Relaxed structures: Zr2NbCo2

In Zr2NbCo2, every Co atom was replaced by Mn, Fe or Rh. Each began in the structure of Zr2NbCo2, and the atoms and the lattice relaxed within its symmetry.

Zr2NbCo2 (Immm), relaxed in optB88-vdW (VASP):
{"group": "Immm", "cell": {"a": 3.795, "b": 5.38, "c": 8.276}, "sites": [["Co", "4g", 0, 0.2731, 0], ["Nb", "2b", 0, 0.5, 0.5], ["Zr", "4i", 0, 0, 0.299]]}

Zr2NbCo2 (Immm), relaxed in BEEF-vdW (VASP):
{"group": "Immm", "cell": {"a": 3.837, "b": 5.383, "c": 8.296}, "sites": [["Co", "4g", 0, 0.2723, 0], ["Nb", "2b", 0, 0.5, 0.5], ["Zr", "4i", 0, 0, 0.2987]]}

Zr2NbCo2 (Immm), relaxed in HISS (our DFT code):
{"group": "Immm", "cell": {"a": 3.809, "b": 5.344, "c": 8.135}, "sites": [["Co", "4g", 0, 0.26, 0], ["Nb", "2b", 0, 0.5, 0.5], ["Zr", "4i", 0, 0, 0.2997]]}

Zr2NbCo2 (Immm), relaxed in HSE06 (our DFT code):
{"group": "Immm", "cell": {"a": 3.82, "b": 5.328, "c": 8.172}, "sites": [["Co", "4g", 0, 0.2623, 0], ["Nb", "2b", 0, 0.5, 0.5], ["Zr", "4i", 0, 0, 0.2996]]}

Zr2NbMn2 (Immm), relaxed in BEEF-vdW (VASP):
{"group": "Immm", "cell": {"a": 3.783, "b": 5.313, "c": 8.68}, "sites": [["Mn", "4g", 0, 0.289, 0], ["Nb", "2b", 0, 0.5, 0.5], ["Zr", "4i", 0, 0, 0.2971]]}

Zr2NbMn2 (Immm), relaxed in r2SCAN (our DFT code):
{"group": "Immm", "cell": {"a": 3.738, "b": 5.263, "c": 8.751}, "sites": [["Mn", "4g", 0, 0.2914, 0], ["Nb", "2b", 0, 0.5, 0.5], ["Zr", "4i", 0, 0, 0.2982]]}

Zr2NbMn2 (Immm), relaxed in HSE06 (our DFT code):
{"group": "Immm", "cell": {"a": 3.646, "b": 5.288, "c": 8.826}, "sites": [["Mn", "4g", 0, 0.2982, 0], ["Nb", "2b", 0, 0.5, 0.5], ["Zr", "4i", 0, 0, 0.299]]}

Zr2NbFe2 (Immm), relaxed in BEEF-vdW (VASP):
{"group": "Immm", "cell": {"a": 3.767, "b": 5.38, "c": 8.457}, "sites": [["Fe", "4g", 0, 0.2834, 0], ["Nb", "2b", 0, 0.5, 0.5], ["Zr", "4i", 0, 0, 0.2968]]}

Zr2NbFe2 (Immm), relaxed in r2SCAN (our DFT code):
{"group": "Immm", "cell": {"a": 3.732, "b": 5.31, "c": 8.537}, "sites": [["Fe", "4g", 0, 0.289, 0], ["Nb", "2b", 0, 0.5, 0.5], ["Zr", "4i", 0, 0, 0.2961]]}

Zr2NbFe2 (Immm), relaxed in HSE06 (our DFT code):
{"group": "Immm", "cell": {"a": 3.696, "b": 5.264, "c": 8.603}, "sites": [["Fe", "4g", 0, 0.2927, 0], ["Nb", "2b", 0, 0.5, 0.5], ["Zr", "4i", 0, 0, 0.2966]]}

Zr2NbRh2 (Immm), relaxed in optB88-vdW (VASP):
{"group": "Immm", "cell": {"a": 4.065, "b": 5.628, "c": 8.293}, "sites": [["Nb", "2b", 0, 0.5, 0.5], ["Rh", "4g", 0, 0.267, 0], ["Zr", "4i", 0, 0, 0.2976]]}

Zr2NbRh2 (Immm), relaxed in BEEF-vdW (VASP):
{"group": "Immm", "cell": {"a": 4.115, "b": 5.623, "c": 8.309}, "sites": [["Nb", "2b", 0, 0.5, 0.5], ["Rh", "4g", 0, 0.2659, 0], ["Zr", "4i", 0, 0, 0.2978]]}

Zr2NbRh2 (Immm), relaxed in r2SCAN (our DFT code):
{"group": "Immm", "cell": {"a": 4.051, "b": 5.603, "c": 8.325}, "sites": [["Nb", "2b", 0, 0.5, 0.5], ["Rh", "4g", 0, 0.2655, 0], ["Zr", "4i", 0, 0, 0.298]]}

Zr2NbRh2 (Immm), relaxed in HISS (our DFT code):
{"group": "Immm", "cell": {"a": 4.041, "b": 5.589, "c": 8.251}, "sites": [["Nb", "2b", 0, 0.5, 0.5], ["Rh", "4g", 0, 0.262, 0], ["Zr", "4i", 0, 0, 0.2985]]}

Zr2NbRh2 (Immm), relaxed in HSE06 (our DFT code):
{"group": "Immm", "cell": {"a": 4.045, "b": 5.588, "c": 8.262}, "sites": [["Nb", "2b", 0, 0.5, 0.5], ["Rh", "4g", 0, 0.2631, 0], ["Zr", "4i", 0, 0, 0.2984]]}

Zr2NbRh2 (Immm), held on the lattice of Zr2NbCo2, relaxed in PBEsol (our DFT code):
{"group": "Immm", "cell": {"a": 3.78, "b": 5.296, "c": 8.208}, "sites": [["Nb", "2b", 0, 0.5, 0.5], ["Rh", "4g", 0, 0.2709, 0], ["Zr", "4i", 0, 0, 0.2947]]}

Zr2NbRh2 (Immm), held on the lattice of Zr2NbCo2, relaxed in BEEF-vdW (VASP):
{"group": "Immm", "cell": {"a": 3.837, "b": 5.383, "c": 8.296}, "sites": [["Nb", "2b", 0, 0.5, 0.5], ["Rh", "4g", 0, 0.2711, 0], ["Zr", "4i", 0, 0, 0.2945]]}

Zr2NbRh2 (Immm), held on the lattice of Zr2NbCo2, relaxed in r2SCAN (our DFT code):
{"group": "Immm", "cell": {"a": 3.802, "b": 5.346, "c": 8.285}, "sites": [["Nb", "2b", 0, 0.5, 0.5], ["Rh", "4g", 0, 0.2705, 0], ["Zr", "4i", 0, 0, 0.2948]]}

Zr2NbRh2 (Immm), held on the lattice of Zr2NbCo2, relaxed in HSE06 (our DFT code):
{"group": "Immm", "cell": {"a": 3.82, "b": 5.327, "c": 8.173}, "sites": [["Nb", "2b", 0, 0.5, 0.5], ["Rh", "4g", 0, 0.2679, 0], ["Zr", "4i", 0, 0, 0.296]]}
